Relaxed structures: HfMn2

Films of HfMn2 with (10-10) faces were cut to different thicknesses. Each has the bulk's composition, and bare surfaces. The in-plane lattice was held at the bulk's, and all atoms relaxed.

HfMn2 (P63/mmc), spin-polarized, relaxed in PBEsol:
{"group": "P6_3/mmc", "cell": {"a": 4.832, "c": 8.025}, "sites": [["Hf", "4f", "1/3", "2/3", 0.0633], ["Mn", "2a", 0, 0, 0], ["Mn", "6h", 0.1709, 0.3418, 0.75]]}

The (10-10) surface of HfMn2 (P63/mmc), 4.2 Å film, spin-polarized, relaxed in PBEsol:
12
Lattice="4.8318 0 0 0 8.0256 0 0 0 15.8609" pbc="T T F"
Mn 2.416 2.006 6.359
Hf 0 0.417 6.528
Hf 0 3.596 6.528
Mn 1.153 6.019 7.441
Mn 3.679 6.019 7.441
Mn 2.416 0 7.93
Mn 2.416 4.013 7.93
Mn 1.153 2.006 8.42
Mn 3.679 2.006 8.42
Hf 0 4.43 9.333
Hf 0 7.608 9.333
Mn 2.416 6.019 9.502

The (10-10) surface of HfMn2 (P63/mmc), 8.4 Å film, spin-polarized, relaxed in PBEsol:
24
Lattice="4.8318 0 0 0 8.0256 0 0 0 20.0448" pbc="T T F"
Mn 2.416 2.006 6.44
Hf 0 0.45 6.526
Hf 0 3.563 6.526
Mn 1.146 6.019 7.341
Mn 3.686 6.019 7.341
Mn 2.416 4.048 7.85
Mn 2.416 7.991 7.85
Mn 1.196 2.006 8.573
Mn 3.636 2.006 8.573
Hf 0 4.514 9.34
Hf 0 7.525 9.34
Mn 2.416 6.019 9.462
Mn 0 2.006 10.583
Hf 2.416 0.501 10.705
Hf 2.416 3.512 10.705
Mn 1.22 6.019 11.471
Mn 3.612 6.019 11.471
Mn 0 0.035 12.195
Mn 0 3.978 12.195
Mn 1.27 2.006 12.704
Mn 3.562 2.006 12.704
Hf 2.416 4.463 13.518
Hf 2.416 7.576 13.518
Mn 0 6.019 13.605

The (10-10) surface of HfMn2 (P63/mmc), 8.4 Å film, spin-polarized, relaxed in r2SCAN (doubtful):
24
Lattice="4.8875 0 0 0 8.2551 0 0 0 20.0448" pbc="T T F"
Mn 2.444 2.064 6.324
Hf 0 0.534 6.51
Hf 0 3.594 6.51
Mn 1.189 6.191 7.068
Mn 3.699 6.191 7.068
Mn 2.444 4.129 7.951
Mn 2.444 8.254 7.951
Mn 1.236 2.064 8.598
Mn 3.652 2.064 8.598
Hf 0 4.65 9.282
Mn 2.444 6.191 9.304
Hf 0 7.733 9.282
Mn 0 2.064 10.741
Hf 2.444 0.522 10.763
Hf 2.444 3.605 10.763
Mn 1.208 6.191 11.447
Mn 3.679 6.191 11.447
Mn 0 0.001 12.093
Mn 0 4.126 12.093
Mn 1.255 2.064 12.977
Mn 3.633 2.064 12.977
Hf 2.444 4.661 13.534
Hf 2.444 7.721 13.534
Mn 0 6.191 13.721

The (10-10) surface of HfMn2 (P63/mmc), 12.6 Å film, spin-polarized, relaxed in PBEsol:
36
Lattice="4.8318 0 0 0 8.0256 0 0 0 24.2288" pbc="T T F"
Mn 2.416 2.006 6.445
Hf 0 0.453 6.527
Hf 0 3.56 6.527
Mn 1.148 6.019 7.345
Mn 3.684 6.019 7.345
Mn 2.416 4.027 7.86
Mn 2.416 8.011 7.86
Mn 1.18 2.006 8.584
Mn 3.652 2.006 8.584
Hf 0 4.5 9.33
Hf 0 7.538 9.33
Mn 2.416 6.019 9.449
Mn 0 2.006 10.645
Hf 2.416 0.518 10.715
Hf 2.416 3.494 10.715
Mn 1.211 6.019 11.418
Mn 3.621 6.019 11.418
Mn 0 0 12.114
Mn 0 4.013 12.114
Mn 1.211 2.006 12.81
Mn 3.621 2.006 12.81
Hf 2.416 4.531 13.514
Hf 2.416 7.507 13.514
Mn 0 6.019 13.584
Mn 2.416 2.006 14.779
Hf 0 0.487 14.899
Hf 0 3.525 14.899
Mn 1.18 6.019 15.645
Mn 3.652 6.019 15.645
Mn 2.416 0.014 16.369
Mn 2.416 3.999 16.369
Mn 1.148 2.006 16.884
Mn 3.684 2.006 16.884
Hf 0 4.466 17.702
Hf 0 7.573 17.702
Mn 2.416 6.019 17.784
